Relaxed structures: HfRuTiN3

Films of HfRuTiN3 with (010) faces were cut to different thicknesses. Each has the bulk's composition, and bare surfaces. Indices refer to the conventional cell of the ordered crystal (Imm2). The in-plane lattice was held at the bulk's, and all atoms relaxed.

The (010) surface of HfRuTiN3 (Imm2), 4.1 Å film, relaxed in PBEsol (VASP):
12
Lattice="9.8702 0 0 0 3.1246 0 0 0 15.071" pbc="T T F"
N 6.454 0 6.377
N 0.446 0 6.485
N 3.35 0 6.491
Ru 7.736 1.562 6.56
Ti 1.795 1.562 6.669
Hf 4.895 1.562 6.66
Ti 6.73 0 8.402
Hf 9.83 0 8.411
Ru 2.801 0 8.511
N 5.381 1.562 8.586
N 8.285 1.562 8.58
N 1.519 1.562 8.694

The (010) surface of HfRuTiN3 (Imm2), 6.2 Å film, relaxed in PBEsol (VASP):
18
Lattice="9.8702 0 0 0 3.1246 0 0 0 17.1419" pbc="T T F"
N 3.354 0 6.34
N 6.348 0 6.396
N 0.653 0 6.548
Hf 4.826 1.562 6.525
Ti 1.797 1.562 6.608
Ru 7.567 1.562 6.858
Hf 0.041 0 8.571
Ru 3.259 0 8.571
Ti 6.472 0 8.571
N 1.859 1.562 8.571
N 4.823 1.562 8.571
N 8.482 1.562 8.571
Ru 7.567 1.562 10.284
Ti 1.797 1.562 10.534
N 0.653 0 10.594
Hf 4.826 1.562 10.617
N 6.348 0 10.746
N 3.354 0 10.802

The (010) surface of HfRuTiN3 (Imm2), 8.3 Å film, relaxed in PBEsol (VASP):
24
Lattice="9.8702 0 0 0 3.1246 0 0 0 19.2129" pbc="T T F"
N 6.312 0 6.337
N 3.337 0 6.411
N 0.635 0 6.492
Ti 1.813 1.562 6.625
Hf 4.821 1.562 6.598
Ru 7.527 1.562 6.698
Hf 9.818 0 8.442
Ti 6.669 0 8.491
N 8.36 1.562 8.523
Ru 3.121 0 8.579
N 1.755 1.562 8.616
N 5.053 1.562 8.616
N 0.118 0 10.597
N 6.69 0 10.597
Ru 8.056 1.562 10.634
N 3.425 0 10.69
Ti 1.734 1.562 10.722
Hf 4.883 1.562 10.771
Ru 2.592 0 12.514
Ti 6.748 0 12.588
Hf 9.756 0 12.615
N 5.57 1.562 12.721
N 8.272 1.562 12.802
N 1.376 1.562 12.876
